Crystal record: ErCo2Cd3 (Cmcm)

The starting structure is that of EuNi2Ga3 (Cmcm), with Eu replaced by Er, Ni replaced by Co, and Ga replaced by Cd.

Method
VASP relaxed the atoms and the lattice in PBE, with PBE PAW potentials (Co, Cd, Er_3), a 520 eV cutoff, Gaussian smearing of 0.1 eV and 4×4×5 k-points along the computed cell's own vectors. The spins are collinear and spin–orbit coupling is left out, so no moment has an orbital part. An atom's moment is the part within a sphere round it, so the atoms' moments needn't add up to the cell's. In a test, such moments on V to Ni lay typically 0.2 to 0.4 μB from measured ordered moments. In a test, a search of spin orders like the one below ended with antiparallel spins for three in four known antiferromagnets, and with parallel ones for seven in eight ferromagnets.

Computing times, on virtual CPUs of a shared Intel Xeon server
Method | k-points | Work | Runs | Total CPU time
PBE (VASP) | 4×4×5 | 1 cell of 12 atoms, relaxed | 7 | 4.5 h
A total includes any relaxation, mostly from another method's geometry, and further runs for band edges, spin states, other properties or references, whose cells and meshes can differ.

A machine-learned potential finds that the relaxed structure, once disturbed, distorts and gains about 9 meV per atom or more. The atoms moved far, or the cell changed much in shape, as it relaxed. So its bonds may not be those of the starting structure. The 4f electrons of Er are frozen in the core, as in Er³⁺, so no computed moment includes theirs. By Hund's rules the free ion has 9 μB, from spin and orbit together, and a crystal's field can lower that. The PBE formation energy is against the pure elements, each relaxed by the same method, and has no fitted corrections. In a test on known compounds, such values lay typically 0.05 eV per atom from measured enthalpies, and over 0.18 in one case of ten. It doesn't show whether the crystal is stable against other compounds.

Results
Net spin moment of the 12-atom cell, without the 4f electrons of Er: PBE gives 3.92 μB
Formation energy: PBE gives 0.012 eV/atom
Volume: PBE gives 18.94 Å³ per atom

In PBE the state given has parallel spins, and no gap or one of under 0.1 eV. Its spins started with sizes of 2.5 μB on Co. The crystal was first relaxed from a start with parallel spins, and two other patterns of signs were then tried at that geometry. The first state is the one given. The nearest other had antiparallel spins that cancel, and lay 3 meV per atom of Co above it. So small a difference leaves the true order open. The relaxation kept the symmetry of the atoms and their starting spins. Any distortions of under 0.02 Å were then averaged out.

Structure
The crystal is orthorhombic (Cmcm). Its 12-atom cell in fractional coordinates:
a, b, c = 6.558, 6.558, 5.287 Å; α, β, γ = 90°, 90°, 90.33°
Co 0.2569 0.2569 0.5
Co 0.2569 0.2569 0
Co 0.7431 0.7431 0.5
Co 0.7431 0.7431 0
Cd 0.0538 0.9462 0.25
Cd 0.9462 0.0538 0.75
Cd 0.5764 0.0831 0.25
Cd 0.0831 0.5764 0.75
Cd 0.4236 0.9169 0.75
Cd 0.9169 0.4236 0.25
Er 0.392 0.608 0.25
Er 0.608 0.392 0.75

Spin moments in μB, without the 4f electrons of Er, in the same order of atoms:
PBE: 1.12 1.12 1.12 1.12 −0.01 −0.01 −0.01 −0.01 −0.01 −0.01 −0.18 −0.18